Relaxed structures: Ta3Mo5

In Ta3Mo5, one Mo atom in 20 (next to 2 Mo and 6 Ta) was replaced by V or W. All runs used one cell of 32 atoms, in which the atoms and the lattice relaxed.

Ta3Mo5 (P4/mmm), relaxed in r2SCAN:
{"group": "P4/mmm", "cell": {"a": 6.402, "c": 3.201}, "sites": [["Mo", "1c", 0.5, 0.5, 0], ["Mo", "4k", 0.2531, 0.2531, 0.5], ["Ta", "1a", 0, 0, 0], ["Ta", "2f", 0, 0.5, 0]]}

Ta3Mo5 (P4/mmm), relaxed in PBEsol:
{"group": "P4/mmm", "cell": {"a": 6.361, "c": 3.181}, "sites": [["Mo", "1c", 0.5, 0.5, 0], ["Mo", "4k", 0.2529, 0.2529, 0.5], ["Ta", "1a", 0, 0, 0], ["Ta", "2f", 0, 0.5, 0]]}

V substituting for Mo (next to 2 Mo and 6 Ta) in Ta3Mo5 (P4/mmm), 1 in 20, relaxed in r2SCAN:
{"group": "Imm2", "cell": {"a": 9.048, "b": 12.783, "c": 9.038}, "sites": [["Mo", "2a", 0, 0, 0.253], ["Mo", "2b", 0, 0.5, 0.2533], ["Mo", "2b", 0, 0.5, 0.747], ["Mo", "4c", 0.2456, 0, 0.5015], ["Mo", "4c", 0.2483, 0.5, 0.4989], ["Mo", "4d", 0, 0.1246, 0.5007], ["Mo", "4d", 0, 0.2486, 0.7471], ["Mo", "4d", 0, 0.25, 0.2536], ["Mo", "4d", 0, 0.3751, 0.5003], ["Mo", "8e", 0.2471, 0.2501, 0.5002], ["Ta", "4d", 0, 0.1247, 0.9992], ["Ta", "4d", 0, 0.3749, 0.9998], ["Ta", "8e", 0.2499, 0.1249, 0.25], ["Ta", "8e", 0.25, 0.375, 0.25], ["V", "2a", 0, 0, 0.7439]]}

V substituting for Mo (next to 2 Mo and 6 Ta) in Ta3Mo5 (P4/mmm), 1 in 20, relaxed in PBEsol:
{"group": "Imm2", "cell": {"a": 8.988, "b": 12.702, "c": 8.981}, "sites": [["Mo", "2a", 0, 0, 0.2528], ["Mo", "2b", 0, 0.5, 0.2531], ["Mo", "2b", 0, 0.5, 0.7472], ["Mo", "4c", 0.246, 0, 0.5013], ["Mo", "4c", 0.2483, 0.5, 0.499], ["Mo", "4d", 0, 0.1246, 0.5008], ["Mo", "4d", 0, 0.2488, 0.7474], ["Mo", "4d", 0, 0.25, 0.2534], ["Mo", "4d", 0, 0.3751, 0.5003], ["Mo", "8e", 0.2472, 0.2501, 0.5001], ["Ta", "4d", 0, 0.1246, 0.9992], ["Ta", "4d", 0, 0.3749, 0.9999], ["Ta", "8e", 0.2498, 0.1249, 0.75], ["Ta", "8e", 0.2499, 0.125, 0.25], ["V", "2a", 0, 0, 0.7444]]}

W substituting for Mo (next to 2 Mo and 6 Ta) in Ta3Mo5 (P4/mmm), 1 in 20, relaxed in r2SCAN:
{"group": "Imm2", "cell": {"a": 9.058, "b": 12.807, "c": 9.053}, "sites": [["Mo", "2a", 0, 0, 0.2531], ["Mo", "2b", 0, 0.5, 0.2532], ["Mo", "2b", 0, 0.5, 0.7468], ["Mo", "4c", 0.2468, 0, 0.5003], ["Mo", "4c", 0.2473, 0.5, 0.4996], ["Mo", "4d", 0, 0.1251, 0.4999], ["Mo", "4d", 0, 0.2497, 0.747], ["Mo", "4d", 0, 0.25, 0.2532], ["Mo", "4d", 0, 0.375, 0.5002], ["Mo", "8e", 0.2469, 0.25, 0.5], ["Ta", "4d", 0, 0.1252, 0.0003], ["Ta", "4d", 0, 0.375, 0.9998], ["Ta", "8e", 0.2494, 0.3747, 0.25], ["Ta", "8e", 0.2499, 0.3751, 0.75], ["W", "2a", 0, 0, 0.7462]]}

W substituting for Mo (next to 2 Mo and 6 Ta) in Ta3Mo5 (P4/mmm), 1 in 20, relaxed in PBEsol:
{"group": "Imm2", "cell": {"a": 9.001, "b": 12.726, "c": 8.995}, "sites": [["Mo", "2a", 0, 0, 0.2529], ["Mo", "2b", 0, 0.5, 0.253], ["Mo", "2b", 0, 0.5, 0.747], ["Mo", "4c", 0.2471, 0, 0.5003], ["Mo", "4c", 0.2474, 0.5, 0.4997], ["Mo", "4d", 0, 0.1251, 0.4998], ["Mo", "4d", 0, 0.2498, 0.7472], ["Mo", "4d", 0, 0.25, 0.253], ["Mo", "4d", 0, 0.375, 0.5002], ["Mo", "8e", 0.2471, 0.25, 0.5], ["Ta", "4d", 0, 0.1252, 0.0004], ["Ta", "4d", 0, 0.375, 0.9998], ["Ta", "8e", 0.2493, 0.3747, 0.25], ["Ta", "8e", 0.2499, 0.3751, 0.75], ["W", "2a", 0, 0, 0.7464]]}
